Relaxed structures: MnFePt2Ni4

A uniaxial stress strained MnFePt2Ni4 along [001]. Positive strain is tensile. Indices refer to the conventional cell of the ordered crystal (C2/m). On the cubic axes of the simpler crystal in which Ni and Pt aren't told apart, [001] is of the type <110>. The atoms and the rest of the lattice relaxed, so that the only stress is the imposed one.

MnFePt2Ni4 (C2/m), +0.75% uniaxial strain along [001], spin-polarized, relaxed in PBE (Quantum ESPRESSO):
{"group": "C2/m", "cell": {"a": 8.979, "b": 5.315, "c": 5.253, "beta": 125.77}, "sites": [["Fe", "2a", 0, 0, 0], ["Mn", "2d", 0, 0.5, 0.5], ["Ni", "2b", 0, 0.5, 0], ["Ni", "2c", 0, 0, 0.5], ["Ni", "4f", 0.25, 0.25, 0.5], ["Pt", "4e", 0.25, 0.25, 0]]}

MnFePt2Ni4 (C2/m), +1.5% uniaxial strain along [001], spin-polarized, relaxed in PBE (Quantum ESPRESSO):
{"group": "C2/m", "cell": {"a": 8.978, "b": 5.315, "c": 5.292, "beta": 126.08}, "sites": [["Fe", "2a", 0, 0, 0], ["Mn", "2d", 0, 0.5, 0.5], ["Ni", "2b", 0, 0.5, 0], ["Ni", "2c", 0, 0, 0.5], ["Ni", "4f", 0.25, 0.25, 0.5], ["Pt", "4e", 0.25, 0.25, 0]]}

MnFePt2Ni4 (C2/m), +2.25% uniaxial strain along [001], spin-polarized, relaxed in PBE (Quantum ESPRESSO):
{"group": "C2/m", "cell": {"a": 8.976, "b": 5.314, "c": 5.331, "beta": 126.4}, "sites": [["Fe", "2a", 0, 0, 0], ["Mn", "2d", 0, 0.5, 0.5], ["Ni", "2b", 0, 0.5, 0], ["Ni", "2c", 0, 0, 0.5], ["Ni", "4f", 0.25, 0.25, 0.5], ["Pt", "4e", 0.25, 0.25, 0]]}

MnFePt2Ni4 (C2/m), +2.25% uniaxial strain along [001], other dimensions held, spin-polarized, relaxed in PBE (Quantum ESPRESSO):
{"group": "C2/m", "cell": {"a": 9.049, "b": 5.315, "c": 5.331, "beta": 126.06}, "sites": [["Fe", "2a", 0, 0, 0], ["Mn", "2d", 0, 0.5, 0.5], ["Ni", "2b", 0, 0.5, 0], ["Ni", "2c", 0, 0, 0.5], ["Ni", "4f", 0.25, 0.25, 0.5], ["Pt", "4e", 0.25, 0.25, 0]]}
